Relaxed structures: CdZn2O3

A uniaxial stress strained CdZn2O3 along [010]. Positive strain is tensile. Indices refer to the conventional cell of the ordered crystal (Cm). The atoms and the rest of the lattice relaxed, so that the only stress is the imposed one.

CdZn2O3 (Cm), relaxed in PBEsol (Quantum ESPRESSO):
{"group": "Cm", "cell": {"a": 12.362, "b": 3.32, "c": 7.975, "beta": 105.46}, "sites": [["Cd", "2a", 0.2807, 0.5, 0.5527], ["Cd", "2a", 0.4505, 0, 0.8911], ["O", "2a", 0.0213, 0.5, 0.1701], ["O", "2a", 0.0793, 0.5, 0.7503], ["O", "2a", 0.1686, 0, 0.4722], ["O", "2a", 0.2355, 0, 0.1018], ["O", "2a", 0.3355, 0.5, 0.8337], ["O", "2a", 0.4123, 0.5, 0.4166], ["Zn", "2a", 0.0571, 0, 0.6031], ["Zn", "2a", 0.1112, 0, 0.222], ["Zn", "2a", 0.2178, 0.5, 0.9536], ["Zn", "2a", 0.391, 0, 0.2721]]}

CdZn2O3 (Cm), -1% uniaxial strain along [010], relaxed in PBEsol (Quantum ESPRESSO):
{"group": "Cm", "cell": {"a": 12.397, "b": 3.287, "c": 8.008, "beta": 105.36}, "sites": [["Cd", "2a", 0.2813, 0.5, 0.5533], ["Cd", "2a", 0.4512, 0, 0.8915], ["O", "2a", 0.0204, 0.5, 0.1692], ["O", "2a", 0.0795, 0.5, 0.7514], ["O", "2a", 0.1679, 0, 0.4713], ["O", "2a", 0.2357, 0, 0.1029], ["O", "2a", 0.3348, 0.5, 0.8327], ["O", "2a", 0.4125, 0.5, 0.4179], ["Zn", "2a", 0.0571, 0, 0.6025], ["Zn", "2a", 0.1117, 0, 0.2224], ["Zn", "2a", 0.2178, 0.5, 0.9529], ["Zn", "2a", 0.3908, 0, 0.2715]]}

CdZn2O3 (Cm), +1% uniaxial strain along [010], relaxed in PBEsol (Quantum ESPRESSO):
{"group": "Cm", "cell": {"a": 12.326, "b": 3.353, "c": 7.941, "beta": 105.55}, "sites": [["Cd", "2a", 0.28, 0.5, 0.5521], ["Cd", "2a", 0.4499, 0, 0.8907], ["O", "2a", 0.0223, 0.5, 0.1711], ["O", "2a", 0.079, 0.5, 0.7492], ["O", "2a", 0.1693, 0, 0.4732], ["O", "2a", 0.2352, 0, 0.1007], ["O", "2a", 0.3363, 0.5, 0.8348], ["O", "2a", 0.412, 0.5, 0.4153], ["Zn", "2a", 0.057, 0, 0.6038], ["Zn", "2a", 0.1107, 0, 0.2217], ["Zn", "2a", 0.2177, 0.5, 0.9542], ["Zn", "2a", 0.3911, 0, 0.2726]]}

CdZn2O3 (Cm), +2% uniaxial strain along [010], relaxed in PBEsol (Quantum ESPRESSO):
{"group": "Cm", "cell": {"a": 12.29, "b": 3.387, "c": 7.906, "beta": 105.64}, "sites": [["Cd", "2a", 0.2794, 0.5, 0.5515], ["Cd", "2a", 0.4491, 0, 0.8902], ["O", "2a", 0.0233, 0.5, 0.1721], ["O", "2a", 0.0787, 0.5, 0.7481], ["O", "2a", 0.1701, 0, 0.4742], ["O", "2a", 0.235, 0, 0.0996], ["O", "2a", 0.337, 0.5, 0.8358], ["O", "2a", 0.4118, 0.5, 0.414], ["Zn", "2a", 0.057, 0, 0.6044], ["Zn", "2a", 0.1103, 0, 0.2213], ["Zn", "2a", 0.2177, 0.5, 0.9549], ["Zn", "2a", 0.3913, 0, 0.2731]]}

CdZn2O3 (Cm), +2% uniaxial strain along [010], other dimensions held, relaxed in PBEsol (Quantum ESPRESSO):
{"group": "Cm", "cell": {"a": 12.362, "b": 3.387, "c": 7.974, "beta": 105.46}, "sites": [["Cd", "2a", 0.279, 0.5, 0.5518], ["Cd", "2a", 0.4495, 0, 0.8912], ["O", "2a", 0.0228, 0.5, 0.1714], ["O", "2a", 0.0788, 0.5, 0.749], ["O", "2a", 0.1694, 0, 0.4732], ["O", "2a", 0.2354, 0, 0.1], ["O", "2a", 0.3369, 0.5, 0.8343], ["O", "2a", 0.4118, 0.5, 0.4152], ["Zn", "2a", 0.0568, 0, 0.604], ["Zn", "2a", 0.1107, 0, 0.2218], ["Zn", "2a", 0.2181, 0.5, 0.9539], ["Zn", "2a", 0.3915, 0, 0.2735]]}
